Relaxed structures: WSnO4

In WSnO4, every Sn atom was replaced by Hf or Pb. Each began in the structure of WSnO4, and the atoms and the lattice relaxed within its symmetry.

WHfO4 (P213), relaxed in PBEsol (GPAW):
{"group": "P2_13", "cell": {"a": 6.232}, "sites": [["Hf", "4a", 0.1118, 0.3882, 0.6118], ["O", "4a", 0.1206, 0.6206, 0.8794], ["O", "12b", 0.0072, 0.7369, 0.5648], ["W", "4a", 0.1854, 0.1854, 0.1854]]}

WPbO4 (P213), relaxed in PBEsol (GPAW):
{"group": "P2_13", "cell": {"a": 7.344}, "sites": [["O", "4a", 0.1903, 0.6903, 0.8097], ["O", "12b", 0.0414, 0.6318, 0.2186], ["Pb", "4a", 0.1494, 0.3506, 0.6494], ["W", "4a", 0.1691, 0.1691, 0.1691]]}

WPbO4 (P213), held on the lattice of WSnO4, relaxed in r2SCAN (VASP):
{"group": "P2_13", "cell": {"a": 7.342}, "sites": [["O", "4a", 0.1912, 0.6912, 0.8088], ["O", "12b", 0.0436, 0.6282, 0.219], ["Pb", "4a", 0.1456, 0.3544, 0.6456], ["W", "4a", 0.1674, 0.1674, 0.1674]]}

WPbO4 (P213), held on the lattice of WSnO4, relaxed in PBEsol (GPAW):
{"group": "P2_13", "cell": {"a": 7.286}, "sites": [["O", "4a", 0.1902, 0.6902, 0.8098], ["O", "12b", 0.0432, 0.6288, 0.218], ["Pb", "4a", 0.1454, 0.3546, 0.6454], ["W", "4a", 0.168, 0.168, 0.168]]}
